Relaxed structures: NbW3Se6Te2

A uniaxial stress strained NbW3Se6Te2 along [010]. Positive strain is tensile. Indices refer to the conventional cell of the ordered crystal (Pm). The atoms and the rest of the lattice relaxed, so that the only stress is the imposed one.

NbW3Se6Te2 (Pm), -1.6% uniaxial strain along [010], relaxed in PBE+D3(BJ) (VASP):
{"group": "Pm", "cell": {"a": 5.849, "b": 3.318, "c": 13.005, "beta": 90.76}, "sites": [["Nb", "1b", 0.8296, 0.5, 0.7408], ["Se", "1a", 0.3245, 0, 0.1308], ["Se", "1a", 0.3297, 0, 0.3878], ["Se", "1a", 0.667, 0, 0.6084], ["Se", "1a", 0.6732, 0, 0.8733], ["Se", "1b", 0.1711, 0.5, 0.616], ["Se", "1b", 0.8326, 0.5, 0.3847], ["Te", "1b", 0.18, 0.5, 0.886], ["Te", "1b", 0.8223, 0.5, 0.1134], ["W", "1a", 0.351, 0, 0.7402], ["W", "1a", 0.6553, 0, 0.2597], ["W", "1b", 0.1637, 0.5, 0.2589]]}

NbW3Se6Te2 (Pm), -0.8% uniaxial strain along [010], relaxed in PBE+D3(BJ) (VASP):
{"group": "Pm", "cell": {"a": 5.841, "b": 3.345, "c": 12.988, "beta": 90.75}, "sites": [["Nb", "1b", 0.8292, 0.5, 0.7409], ["Se", "1a", 0.3236, 0, 0.1308], ["Se", "1a", 0.3288, 0, 0.3876], ["Se", "1a", 0.668, 0, 0.6086], ["Se", "1a", 0.6741, 0, 0.8733], ["Se", "1b", 0.1719, 0.5, 0.6164], ["Se", "1b", 0.8317, 0.5, 0.3844], ["Te", "1b", 0.181, 0.5, 0.8858], ["Te", "1b", 0.8215, 0.5, 0.1135], ["W", "1a", 0.3517, 0, 0.7403], ["W", "1a", 0.6551, 0, 0.2596], ["W", "1b", 0.1636, 0.5, 0.2588]]}

NbW3Se6Te2 (Pm), +0.8% uniaxial strain along [010], relaxed in PBE+D3(BJ) (VASP):
{"group": "Pm", "cell": {"a": 5.824, "b": 3.399, "c": 12.958, "beta": 90.76}, "sites": [["Nb", "1b", 0.8288, 0.5, 0.741], ["Se", "1a", 0.3215, 0, 0.1311], ["Se", "1a", 0.3268, 0, 0.3872], ["Se", "1a", 0.6701, 0, 0.6089], ["Se", "1a", 0.6762, 0, 0.8732], ["Se", "1b", 0.1737, 0.5, 0.6171], ["Se", "1b", 0.8298, 0.5, 0.3838], ["Te", "1b", 0.183, 0.5, 0.8855], ["Te", "1b", 0.8195, 0.5, 0.1137], ["W", "1a", 0.3531, 0, 0.7405], ["W", "1a", 0.6544, 0, 0.2594], ["W", "1b", 0.1631, 0.5, 0.2587]]}

NbW3Se6Te2 (Pm), +1.6% uniaxial strain along [010], relaxed in PBE+D3(BJ) (VASP):
{"group": "Pm", "cell": {"a": 5.815, "b": 3.426, "c": 12.943, "beta": 90.77}, "sites": [["Nb", "1b", 0.8287, 0.5, 0.7411], ["Se", "1a", 0.3206, 0, 0.1312], ["Se", "1a", 0.3259, 0, 0.387], ["Se", "1a", 0.6709, 0, 0.6091], ["Se", "1a", 0.6772, 0, 0.8731], ["Se", "1b", 0.1745, 0.5, 0.6173], ["Se", "1b", 0.829, 0.5, 0.3836], ["Te", "1b", 0.184, 0.5, 0.8853], ["Te", "1b", 0.8186, 0.5, 0.1138], ["W", "1a", 0.3535, 0, 0.7406], ["W", "1a", 0.6542, 0, 0.2593], ["W", "1b", 0.1629, 0.5, 0.2586]]}

NbW3Se6Te2 (Pm), +1.6% uniaxial strain along [010], other dimensions held, relaxed in PBE+D3(BJ) (VASP):
{"group": "Pm", "cell": {"a": 5.833, "b": 3.426, "c": 12.974, "beta": 90.75}, "sites": [["Nb", "1b", 0.8284, 0.5, 0.741], ["Se", "1a", 0.3209, 0, 0.1316], ["Se", "1a", 0.3262, 0, 0.3866], ["Se", "1a", 0.6706, 0, 0.6094], ["Se", "1a", 0.6768, 0, 0.8728], ["Se", "1b", 0.1743, 0.5, 0.6178], ["Se", "1b", 0.8292, 0.5, 0.3831], ["Te", "1b", 0.1836, 0.5, 0.8849], ["Te", "1b", 0.8191, 0.5, 0.1143], ["W", "1a", 0.3537, 0, 0.7406], ["W", "1a", 0.6542, 0, 0.2593], ["W", "1b", 0.1631, 0.5, 0.2586]]}
